Relaxed structures: CoVO4

Biaxial strain was applied to CoVO4 in the (100) plane. Positive strain is tensile. Indices refer to the conventional cell of the ordered crystal (Cmmm). On the tetragonal axes of the simpler crystal in which V and Co aren't told apart, (100) is of the type {110}. The atoms and the rest of the lattice relaxed, so that the only stress is the imposed one.

CoVO4 (Cmmm), -2% biaxial strain in the (100) plane, relaxed in r2SCAN (VASP):
{"group": "Cmmm", "cell": {"a": 6.122, "b": 6.218, "c": 2.772}, "sites": [["Co", "2a", 0, 0, 0], ["O", "4g", 0.2006, 0.5, 0], ["O", "4j", 0, 0.1989, 0.5], ["V", "2c", 0, 0.5, 0.5]]}

CoVO4 (Cmmm), -2% biaxial strain in the (100) plane, relaxed in PBEsol (VASP):
{"group": "Cmmm", "cell": {"a": 6.112, "b": 6.214, "c": 2.749}, "sites": [["Co", "2a", 0, 0, 0], ["O", "4g", 0.2027, 0.5, 0], ["O", "4j", 0, 0.1972, 0.5], ["V", "2c", 0, 0.5, 0.5]]}

CoVO4 (Cmmm), -1% biaxial strain in the (100) plane, relaxed in r2SCAN (VASP):
{"group": "Cmmm", "cell": {"a": 6.184, "b": 6.191, "c": 2.8}, "sites": [["Co", "2a", 0, 0, 0], ["O", "4g", 0.1996, 0.5, 0], ["O", "4j", 0, 0.1982, 0.5], ["V", "2c", 0, 0.5, 0.5]]}

CoVO4 (Cmmm), -1% biaxial strain in the (100) plane, relaxed in PBEsol (VASP):
{"group": "Cmmm", "cell": {"a": 6.174, "b": 6.187, "c": 2.777}, "sites": [["Co", "2a", 0, 0, 0], ["O", "4g", 0.2016, 0.5, 0], ["O", "4j", 0, 0.1963, 0.5], ["V", "2c", 0, 0.5, 0.5]]}

CoVO4 (Cmmm), +1% biaxial strain in the (100) plane, relaxed in r2SCAN (VASP):
{"group": "Cmmm", "cell": {"a": 6.143, "b": 6.309, "c": 2.857}, "sites": [["Co", "2a", 0, 0, 0], ["O", "4h", 0.1969, 0, 0.5], ["O", "4i", 0, 0.3027, 0], ["V", "2c", 0, 0.5, 0.5]]}

CoVO4 (Cmmm), +1% biaxial strain in the (100) plane, relaxed in PBEsol (VASP):
{"group": "Cmmm", "cell": {"a": 6.135, "b": 6.299, "c": 2.833}, "sites": [["Co", "2a", 0, 0, 0], ["O", "4h", 0.1948, 0, 0.5], ["O", "4i", 0, 0.3008, 0], ["V", "2c", 0, 0.5, 0.5]]}

CoVO4 (Cmmm), +2% biaxial strain in the (100) plane, relaxed in r2SCAN (VASP):
{"group": "Cmmm", "cell": {"a": 6.122, "b": 6.372, "c": 2.885}, "sites": [["Co", "2a", 0, 0, 0], ["O", "4h", 0.1963, 0, 0.5], ["O", "4i", 0, 0.304, 0], ["V", "2c", 0, 0.5, 0.5]]}

CoVO4 (Cmmm), +2% biaxial strain in the (100) plane, relaxed in PBEsol (VASP):
{"group": "Cmmm", "cell": {"a": 6.112, "b": 6.361, "c": 2.861}, "sites": [["Co", "2a", 0, 0, 0], ["O", "4h", 0.194, 0, 0.5], ["O", "4i", 0, 0.3021, 0], ["V", "2c", 0, 0.5, 0.5]]}

CoVO4 (Cmmm), +2% biaxial strain in the (100) plane, other dimensions held, relaxed in r2SCAN (VASP):
{"group": "Cmmm", "cell": {"a": 6.167, "b": 6.372, "c": 2.885}, "sites": [["Co", "2a", 0, 0, 0], ["O", "4h", 0.1967, 0, 0.5], ["O", "4i", 0, 0.3041, 0], ["V", "2c", 0, 0.5, 0.5]]}

CoVO4 (Cmmm), +2% biaxial strain in the (100) plane, other dimensions held, relaxed in PBEsol (VASP):
{"group": "Cmmm", "cell": {"a": 6.16, "b": 6.361, "c": 2.861}, "sites": [["Co", "2a", 0, 0, 0], ["O", "4h", 0.1943, 0, 0.5], ["O", "4i", 0, 0.3022, 0], ["V", "2c", 0, 0.5, 0.5]]}
